Relaxed structures: La

Biaxial strain was applied to pure La in the (0001) plane. Positive strain is tensile. The atoms and the rest of the lattice relaxed, so that the only stress is the imposed one.

La (P63/mmc), relaxed in BLYP (SIESTA):
{"group": "P6_3/mmc", "cell": {"a": 3.859, "c": 6.262}, "sites": [["La", "2c", "1/3", "2/3", 0.25]]}

La (P63/mmc), -0.8% biaxial strain in the (0001) plane, relaxed in r2SCAN (VASP):
{"group": "P6_3/mmc", "cell": {"a": 3.792, "c": 6.032}, "sites": [["La", "2c", "1/3", "2/3", 0.25]]}

La (P63/mmc), -0.8% biaxial strain in the (0001) plane, relaxed in PBEsol (Quantum ESPRESSO):
{"group": "P6_3/mmc", "cell": {"a": 3.646, "c": 5.982}, "sites": [["La", "2c", "1/3", "2/3", 0.25]]}

La (P63/mmc), -0.8% biaxial strain in the (0001) plane, relaxed in BLYP (SIESTA):
{"group": "P6_3/mmc", "cell": {"a": 3.828, "c": 6.295}, "sites": [["La", "2c", "1/3", "2/3", 0.25]]}

La (P63/mmc), +0.8% biaxial strain in the (0001) plane, relaxed in r2SCAN (VASP):
{"group": "P6_3/mmc", "cell": {"a": 3.854, "c": 5.977}, "sites": [["La", "2c", "1/3", "2/3", 0.25]]}

La (P63/mmc), +0.8% biaxial strain in the (0001) plane, relaxed in PBEsol (Quantum ESPRESSO):
{"group": "P6_3/mmc", "cell": {"a": 3.705, "c": 5.916}, "sites": [["La", "2c", "1/3", "2/3", 0.25]]}

La (P63/mmc), +0.8% biaxial strain in the (0001) plane, relaxed in BLYP (SIESTA):
{"group": "P6_3/mmc", "cell": {"a": 3.89, "c": 6.229}, "sites": [["La", "2c", "1/3", "2/3", 0.25]]}

La (P63/mmc), +1.6% biaxial strain in the (0001) plane, relaxed in r2SCAN (VASP):
{"group": "P6_3/mmc", "cell": {"a": 3.884, "c": 5.954}, "sites": [["La", "2c", "1/3", "2/3", 0.25]]}

La (P63/mmc), +1.6% biaxial strain in the (0001) plane, relaxed in PBEsol (Quantum ESPRESSO):
{"group": "P6_3/mmc", "cell": {"a": 3.734, "c": 5.883}, "sites": [["La", "2c", "1/3", "2/3", 0.25]]}

La (P63/mmc), +1.6% biaxial strain in the (0001) plane, relaxed in BLYP (SIESTA):
{"group": "P6_3/mmc", "cell": {"a": 3.921, "c": 6.197}, "sites": [["La", "2c", "1/3", "2/3", 0.25]]}

La (P63/mmc), +1.6% biaxial strain in the (0001) plane, other dimensions held, relaxed in r2SCAN (VASP):
{"group": "P6_3/mmc", "cell": {"a": 3.884, "c": 6.002}, "sites": [["La", "2c", "1/3", "2/3", 0.25]]}

La (P63/mmc), +1.6% biaxial strain in the (0001) plane, other dimensions held, relaxed in PBEsol (Quantum ESPRESSO):
{"group": "P6_3/mmc", "cell": {"a": 3.734, "c": 5.951}, "sites": [["La", "2c", "1/3", "2/3", 0.25]]}

La (P63/mmc), +1.6% biaxial strain in the (0001) plane, other dimensions held, relaxed in BLYP (SIESTA):
{"group": "P6_3/mmc", "cell": {"a": 3.921, "c": 6.261}, "sites": [["La", "2c", "1/3", "2/3", 0.25]]}
